Relaxed structures: BaCaCuO3

In BaCaCuO3, one Ba atom in 6 was replaced by K, Rb or Pb. All runs used one cell of 36 atoms, in which the atoms and the lattice relaxed.

BaCaCuO3 (P-1), relaxed in r2SCAN:
{"group": "P-1", "cell": {"a": 3.923, "b": 6.768, "c": 7.146, "alpha": 104.81, "beta": 90.01, "gamma": 106.84}, "sites": [["Ba", "2i", 0.1445, 0.2891, 0.0769], ["Ca", "2i", 0.148, 0.2959, 0.5683], ["Cu", "2i", 0.4979, 0.9958, 0.7141], ["O", "2i", 0.001, 0.0019, 0.2855], ["O", "2i", 0.342, 0.684, 0.6485], ["O", "2i", 0.3487, 0.697, 0.2028]]}

BaCaCuO3 (P-1), relaxed in PBEsol:
{"group": "P-1", "cell": {"a": 3.907, "b": 6.709, "c": 7.088, "alpha": 104.85, "beta": 90.01, "gamma": 106.92}, "sites": [["Ba", "2i", 0.1444, 0.2889, 0.0768], ["Ca", "2i", 0.1481, 0.2961, 0.5685], ["Cu", "2i", 0.4979, 0.9959, 0.7146], ["O", "2i", 0.0007, 0.0013, 0.2847], ["O", "2i", 0.3417, 0.6832, 0.6492], ["O", "2i", 0.3479, 0.6956, 0.2016]]}

K substituting for Ba in BaCaCuO3 (P-1), 1 in 6, relaxed in r2SCAN:
36
Lattice="1.9124 -3.8817 -6.9117 -4.5354 1.9437 -6.9212 6.4493 5.827 0.0057" pbc="T T T"
O 1.504 1.937 -12.422
Cu 3.317 1.954 -11.84
O 3.264 3.889 -11.829
O -1.279 0.021 -11.358
Ca 1.067 -0.03 -10.859
Ca -1.815 1.933 -9.877
Ca 4.671 3.892 -9.944
O 0.561 -1.933 -9.339
O 0.564 1.946 -9.35
O 2.433 0.002 -8.88
Cu 2.435 1.944 -8.87
O 2.435 3.887 -8.868
Cu 2.431 5.833 -8.896
O -2.204 -0.011 -8.373
O 4.246 1.939 -8.278
Ba 0.146 0.035 -7.439
Ba 6.694 1.946 -7.419
Ba 0.146 3.852 -7.43
Ba 3.639 -0.045 -6.377
K -2.823 1.944 -6.402
Ba 3.64 3.933 -6.392
O -0.379 1.944 -5.482
O 6.038 3.897 -5.504
O 1.392 -0.001 -4.955
Cu 1.406 -1.948 -4.933
Cu 1.422 1.944 -4.946
O 1.389 3.889 -4.94
O 3.291 1.947 -4.508
O 3.25 5.809 -4.419
Ca -0.846 0.039 -3.959
Ca 5.613 1.943 -3.919
Ca 2.748 3.895 -2.976
O 5.093 3.876 -2.419
O 0.52 0.001 -2.026
Cu 0.524 1.939 -1.985
O 2.342 1.96 -1.474

K substituting for Ba in BaCaCuO3 (P-1), 1 in 6, relaxed in PBEsol:
36
Lattice="1.9001 -3.8669 -6.8555 -4.4936 1.9364 -6.8614 6.3953 5.805 0.0021" pbc="T T T"
O 1.49 1.928 -12.329
Cu 3.294 1.947 -11.745
O 3.236 3.874 -11.741
O -1.257 0.023 -11.264
Ca 1.064 -0.031 -10.771
Ca 4.637 3.879 -9.863
Ca -1.794 1.925 -9.793
O 0.554 -1.925 -9.259
O 0.558 1.939 -9.267
O 2.419 0.002 -8.802
Cu 2.419 1.937 -8.794
O 2.421 3.872 -8.79
Cu 2.416 5.81 -8.822
O -2.172 -0.012 -8.295
O 4.222 1.932 -8.201
Ba 0.152 0.034 -7.378
Ba 6.639 1.939 -7.363
Ba 0.153 3.838 -7.369
Ba 3.611 -0.042 -6.326
K -2.794 1.936 -6.347
Ba 3.613 3.916 -6.341
O 5.982 3.883 -5.471
O -0.377 1.937 -5.446
Cu 1.395 -1.94 -4.895
O 1.38 -0.001 -4.921
Cu 1.415 1.937 -4.91
O 1.377 3.875 -4.906
O 3.275 1.939 -4.479
O 3.23 5.786 -4.384
Ca -0.837 0.04 -3.928
Ca 5.567 1.935 -3.891
Ca 2.728 3.88 -2.951
O 5.045 3.861 -2.397
O 0.515 0.001 -2.005
Cu 0.521 1.932 -1.968
O 2.333 1.953 -1.457

Rb substituting for Ba in BaCaCuO3 (P-1), 1 in 6, relaxed in r2SCAN:
36
Lattice="1.9206 -3.8857 -6.9497 -4.5364 1.9448 -6.9535 6.4593 5.8331 0.0007" pbc="T T T"
O 1.514 1.932 -12.489
Cu 3.321 1.953 -11.883
O 3.247 3.894 -11.852
O -1.28 0.037 -11.395
Ca 1.081 -0.026 -10.91
Ca 4.678 3.898 -9.984
Ca -1.806 1.931 -9.946
O 0.57 -1.936 -9.387
O 0.574 1.947 -9.392
Cu 2.445 5.831 -8.96
O 2.441 0.005 -8.929
Cu 2.445 1.946 -8.906
O 2.434 3.887 -8.898
O -2.193 -0.037 -8.448
O 4.258 1.943 -8.301
Ba 0.156 0.028 -7.488
Ba 6.713 1.949 -7.465
Ba 0.154 3.86 -7.472
Rb -2.824 1.945 -6.452
Ba 3.65 -0.045 -6.417
Ba 3.648 3.937 -6.42
O -0.346 1.948 -5.493
O 6.049 3.909 -5.542
O 1.404 0.001 -4.999
Cu 1.445 1.946 -4.975
O 1.398 3.891 -4.962
Cu 1.403 -1.945 -4.948
O 3.313 1.946 -4.554
O 3.244 5.803 -4.407
Ca -0.842 0.038 -3.982
Ca 5.617 1.941 -3.936
Ca 2.755 3.901 -2.991
O 5.104 3.88 -2.43
O 0.524 -0.001 -2.082
Cu 0.531 1.944 -2.02
O 2.359 1.98 -1.532

Rb substituting for Ba in BaCaCuO3 (P-1), 1 in 6, relaxed in PBEsol:
36
Lattice="1.908 -3.8706 -6.892 -4.4939 1.9373 -6.8923 6.4043 5.8106 -0.0028" pbc="T T T"
O 1.5 1.924 -12.393
Cu 3.298 1.945 -11.787
O 3.22 3.878 -11.762
O -1.257 0.039 -11.299
Ca 1.078 -0.026 -10.82
Ca -1.784 1.923 -9.859
Ca 4.643 3.884 -9.901
O 0.564 -1.927 -9.305
O 0.569 1.94 -9.309
Cu 2.429 5.809 -8.883
O 2.427 0.005 -8.848
Cu 2.43 1.939 -8.828
O 2.421 3.871 -8.819
O -2.16 -0.037 -8.368
O 4.235 1.935 -8.223
Ba 0.162 0.028 -7.425
Ba 6.658 1.942 -7.407
Ba 0.16 3.845 -7.409
Ba 3.623 -0.043 -6.365
Rb -2.796 1.937 -6.394
Ba 3.62 3.919 -6.368
O -0.347 1.94 -5.455
O 5.993 3.894 -5.508
O 1.391 0.001 -4.964
Cu 1.392 -1.937 -4.909
Cu 1.437 1.938 -4.938
O 1.386 3.877 -4.928
O 3.296 1.938 -4.523
O 3.225 5.779 -4.372
Ca -0.833 0.039 -3.951
Ca 5.57 1.934 -3.906
Ca 2.735 3.887 -2.965
O 5.055 3.864 -2.407
O 0.517 -0.001 -2.06
Cu 0.529 1.937 -2.001
O 2.349 1.972 -1.512

Pb substituting for Ba in BaCaCuO3 (P-1), 1 in 6, relaxed in r2SCAN:
36
Lattice="1.8975 -3.9134 -6.9203 -4.5488 1.9462 -6.9358 6.4447 5.8579 0.028" pbc="T T T"
O 1.45 1.93 -12.425
Cu 3.273 1.947 -11.861
O 3.263 3.89 -11.844
O -1.229 -0.147 -11.534
Ca 1.079 -0.017 -10.839
Ca -1.854 1.979 -9.846
Ca 4.615 3.882 -9.847
O 0.51 1.941 -9.356
O 0.517 -1.954 -9.327
O 2.41 -0.006 -8.875
Cu 2.4 1.944 -8.884
O 2.397 3.895 -8.873
Cu 2.41 5.855 -8.909
O -2.189 -0.045 -8.474
O 4.242 1.946 -8.331
Ba 0.131 0.021 -7.449
Ba 6.688 1.94 -7.421
Ba 0.134 3.875 -7.435
Ba 3.618 -0.027 -6.393
Ba 3.614 3.928 -6.397
Pb -2.811 1.947 -6.102
O -0.495 1.944 -5.469
O 5.996 3.91 -5.49
Cu 1.385 -1.969 -4.962
O 1.402 -0.017 -4.939
Cu 1.397 1.945 -4.926
O 1.384 3.908 -4.925
O 3.294 1.96 -4.513
O 3.298 5.953 -4.535
Ca -0.811 -0.004 -3.944
Ca 5.592 1.949 -3.91
Ca 2.728 3.889 -2.962
O 5.061 3.903 -2.41
O 0.517 0.001 -2.033
Cu 0.511 1.949 -1.974
O 2.354 1.989 -1.491

Pb substituting for Ba in BaCaCuO3 (P-1), 1 in 6, relaxed in PBEsol:
36
Lattice="1.886 -3.8981 -6.8448 -4.5097 1.9403 -6.8579 6.3952 5.8379 0.0232" pbc="T T T"
O 1.441 1.925 -12.299
Cu 3.257 1.941 -11.74
O 3.247 3.88 -11.736
O -1.219 -0.125 -11.399
Ca 1.074 -0.018 -10.726
Ca 4.59 3.873 -9.757
Ca -1.833 1.97 -9.735
O 0.512 -1.945 -9.228
O 0.507 1.936 -9.249
O 2.401 -0.006 -8.774
Cu 2.389 1.938 -8.789
O 2.392 3.883 -8.779
Cu 2.394 5.836 -8.805
O -2.165 -0.034 -8.347
O 4.218 1.94 -8.236
Ba 0.143 0.02 -7.365
Ba 0.147 3.864 -7.352
Ba 6.626 1.936 -7.345
Ba 3.592 -0.024 -6.319
Ba 3.591 3.914 -6.329
Pb -2.786 1.944 -6.094
O -0.479 1.939 -5.43
O 5.948 3.899 -5.441
Cu 1.377 -1.959 -4.911
O 1.387 -0.013 -4.883
Cu 1.389 1.94 -4.875
O 1.374 3.894 -4.879
O 3.274 1.953 -4.459
O 3.275 5.919 -4.491
Ca -0.808 0.002 -3.903
Ca 5.552 1.943 -3.872
Ca 2.708 3.875 -2.929
O 5.017 3.888 -2.381
O 0.512 0 -1.986
Cu 0.506 1.942 -1.945
O 2.338 1.97 -1.443
